Relaxed structures: CdZrCSe

Films of CdZrCSe with (11-20) faces were cut to different thicknesses. Each has the bulk's composition, and bare surfaces. Indices refer to the conventional cell of the ordered crystal (P3m1). The in-plane lattice was held at the bulk's, and all atoms relaxed.

The (11-20) surface of CdZrCSe (P3m1), 4.0 Å film, relaxed in PBE:
8
Lattice="6.6182 0 0 0 6.9851 0 0 0 15.0119" pbc="T T F"
Se 0.724 3.411 6.399
Zr 6.244 5.804 6.474
C 4.338 5.639 6.625
Cd 3.518 3.773 7.248
Cd 3.518 0.281 7.763
C 4.338 2.146 8.387
Zr 6.244 2.312 8.538
Se 0.724 6.903 8.613

The (11-20) surface of CdZrCSe (P3m1), 6.0 Å film, relaxed in PBE:
12
Lattice="6.6182 0 0 0 6.9851 0 0 0 17.0239" pbc="T T F"
Se 0.634 3.35 6.141
Zr 6.429 5.837 6.266
Cd 3.076 3.652 6.937
C 4.703 5.284 6.914
Cd 4.164 0.064 8.512
C 4.137 2.277 8.512
Zr 5.525 3.784 8.512
Se 0.963 6.525 8.512
Cd 3.076 3.652 10.086
C 4.703 5.284 10.11
Zr 6.429 5.837 10.758
Se 0.634 3.35 10.883

The (11-20) surface of CdZrCSe (P3m1), 8.0 Å film, relaxed in PBE:
16
Lattice="6.6182 0 0 0 6.9851 0 0 0 19.0358" pbc="T T F"
Se 0.779 4.049 6.474
Cd 3.03 2.701 6.772
C 4.775 1.277 7.033
Zr 5.848 6.355 7.208
Zr 5.763 2.677 8.382
Se 0.963 0.577 8.71
C 4.888 5.263 8.698
Cd 3.604 0.385 8.898
Cd 3.604 3.877 10.138
C 4.888 1.77 10.338
Se 0.963 4.07 10.326
Zr 5.763 6.169 10.654
Zr 5.848 2.863 11.828
C 4.775 4.769 12.003
Cd 3.03 6.194 12.264
Se 0.779 0.556 12.562
